Relaxed structures: LaScO3

Hydrostatic pressure was applied to LaScO3. The atoms and the lattice relaxed at each pressure.

LaScO3 (P-6m2), relaxed in rev-vdW-DF2 (VASP):
{"group": "P-6m2", "cell": {"a": 5.971, "c": 3.019}, "sites": [["La", "1d", "1/3", "2/3", 0.5], ["O", "3j", 0.5148, 0.0296, 0], ["Sc", "1f", "2/3", "1/3", 0.5]]}

LaScO3 (P-6m2), relaxed in MS2 (VASP):
{"group": "P-6m2", "cell": {"a": 5.969, "c": 3.012}, "sites": [["La", "1d", "1/3", "2/3", 0.5], ["O", "3j", 0.5142, 0.0283, 0], ["Sc", "1f", "2/3", "1/3", 0.5]]}

LaScO3 (P-6m2), relaxed in vdW-DF-C09 (SIESTA):
{"group": "P-6m2", "cell": {"a": 5.944, "c": 3.017}, "sites": [["La", "1d", "1/3", "2/3", 0.5], ["O", "3j", 0.5155, 0.031, 0], ["Sc", "1f", "2/3", "1/3", 0.5]]}

LaScO3 (P-6m2), at 1.5 GPa, relaxed in PBEsol (Quantum ESPRESSO):
{"group": "P-6m2", "cell": {"a": 5.91, "c": 2.985}, "sites": [["La", "1d", "1/3", "2/3", 0.5], ["O", "3j", 0.5151, 0.0303, 0], ["Sc", "1f", "2/3", "1/3", 0.5]]}

LaScO3 (P-6m2), at 1.5 GPa, relaxed in rev-vdW-DF2 (VASP):
{"group": "P-6m2", "cell": {"a": 5.94, "c": 3.011}, "sites": [["La", "1d", "1/3", "2/3", 0.5], ["O", "3j", 0.5149, 0.0297, 0], ["Sc", "1f", "2/3", "1/3", 0.5]]}

LaScO3 (P-6m2), at 1.5 GPa, relaxed in vdW-DF-C09 (SIESTA):
{"group": "P-6m2", "cell": {"a": 5.913, "c": 3.009}, "sites": [["La", "1d", "1/3", "2/3", 0.5], ["O", "3j", 0.5155, 0.0311, 0], ["Sc", "1f", "2/3", "1/3", 0.5]]}

LaScO3 (P-6m2), at 3 GPa, relaxed in PBEsol (Quantum ESPRESSO):
{"group": "P-6m2", "cell": {"a": 5.882, "c": 2.977}, "sites": [["La", "1d", "1/3", "2/3", 0.5], ["O", "3j", 0.5152, 0.0304, 0], ["Sc", "1f", "2/3", "1/3", 0.5]]}

LaScO3 (P-6m2), at 3 GPa, relaxed in rev-vdW-DF2 (VASP):
{"group": "P-6m2", "cell": {"a": 5.91, "c": 3.003}, "sites": [["La", "1d", "1/3", "2/3", 0.5], ["O", "3j", 0.5149, 0.0298, 0], ["Sc", "1f", "2/3", "1/3", 0.5]]}

LaScO3 (P-6m2), at 3 GPa, relaxed in vdW-DF-C09 (SIESTA):
{"group": "P-6m2", "cell": {"a": 5.885, "c": 3.0}, "sites": [["La", "1d", "1/3", "2/3", 0.5], ["O", "3j", 0.5156, 0.0312, 0], ["Sc", "1f", "2/3", "1/3", 0.5]]}

LaScO3 (P-6m2), at 6 GPa, relaxed in PBEsol (Quantum ESPRESSO):
{"group": "P-6m2", "cell": {"a": 5.828, "c": 2.964}, "sites": [["La", "1d", "1/3", "2/3", 0.5], ["O", "3j", 0.5153, 0.0306, 0], ["Sc", "1f", "2/3", "1/3", 0.5]]}

LaScO3 (P-6m2), at 6 GPa, relaxed in rev-vdW-DF2 (VASP):
{"group": "P-6m2", "cell": {"a": 5.854, "c": 2.988}, "sites": [["La", "1d", "1/3", "2/3", 0.5], ["O", "3j", 0.515, 0.03, 0], ["Sc", "1f", "2/3", "1/3", 0.5]]}

LaScO3 (P-6m2), at 6 GPa, relaxed in MS2 (VASP):
{"group": "P-6m2", "cell": {"a": 5.856, "c": 2.983}, "sites": [["La", "1d", "1/3", "2/3", 0.5], ["O", "3j", 0.5143, 0.0287, 0], ["Sc", "1f", "2/3", "1/3", 0.5]]}

LaScO3 (P-6m2), at 6 GPa, relaxed in vdW-DF-C09 (SIESTA):
{"group": "P-6m2", "cell": {"a": 5.831, "c": 2.987}, "sites": [["La", "1d", "1/3", "2/3", 0.5], ["O", "3j", 0.5157, 0.0314, 0], ["Sc", "1f", "2/3", "1/3", 0.5]]}
